Orthorhombic Sr4SbCl5 from first principles

Sr4SbCl5 was modelled from Ba4AsBr5 (Immm) by replacing Br by Cl, then replacing As by Sb, then replacing Ba by Sr.

We optimised the atoms and lattice with plane-wave r2SCAN in our DFT code, keeping the symmetry. We then ran G0W0@r2SCAN (VASP) on the result. For comparison we relaxed it with PBEsol (our DFT code) and the machine-learned potential PET-OMat-S.

Computing times, on virtual CPUs of a shared AMD EPYC server
Method | k-points | One run
r2SCAN (our DFT code) | 5×5×5 | 71 s on 1 CPU
PBEsol (our DFT code) | 5×5×5 | 38 s on 1 CPU
r2SCAN+D3(BJ)-ATM (our DFT code) | 5×5×5 | 32 s on 1 CPU
rMS-RPBEl (VASP) | 5×5×5 | not given
r2SCANh (VASP) | 3×3×3 | not given
HSE06 (VASP) | 3×3×3 | not given
G0W0@r2SCAN (VASP) | 3×3×3 | not given
evGW@r2SCAN (VASP) | 2×2×2 | not given
PET-OMat-S | n/a | under 1 s on 1 CPU
One run is the wall time to compute the 10-atom cell from scratch, at fixed geometry with those k-points, plus any analysis of its bands, orbitals and charges, which differs between methods.

The G0W0@r2SCAN gap is rough, as its basis and k-mesh aren't fully converged. Spin-orbit coupling is left out of the properties listed below, though the crystal holds Sb.

Orthorhombic, Immm (No. 71), with a = 4.647 Å, b = 8.288 Å, c = 16.982 Å
Sb 2c (0, 0, 1/2)
Cl 2b (1/2, 0, 0), 8l (0, 0.259, 0.1745)
Sr 4g (0, 0.242, 0), 4i (0, 0, 0.3075)

Property | Method and value
Band gap (eV) | r2SCAN gives 1.66, G0W0@r2SCAN gives 2.88, PBEsol gives 1.25
Formation energy (eV/atom) | r2SCAN gives −2.421, PBEsol gives −2.156, PET-OMat-S gives −2.235
Volume per atom (Å³) | r2SCAN gives 32.70, PBEsol gives 31.52, PET-OMat-S gives 33.44
Mean static permittivity | r2SCAN gives 8.5
Bulk modulus (GPa) | PBEsol gives 30, PET-OMat-S gives 25
Harmonic-mean electron mass (m_e) | r2SCAN gives 0.427
Harmonic-mean hole mass (m_e) | PBEsol gives 0.49
Long-wavelength refractive index | r2SCAN gives 1.90

In r2SCAN the gap is direct; the valence edge is mainly Sb p; the conduction edge is mainly Sr d. evGW@r2SCAN tends to overestimate gaps. The self-consistent evGW@r2SCAN in the program VASP gives a band gap of 3.26 eV.

At 0 K, r2SCAN finds no imaginary vibration at the zone centre.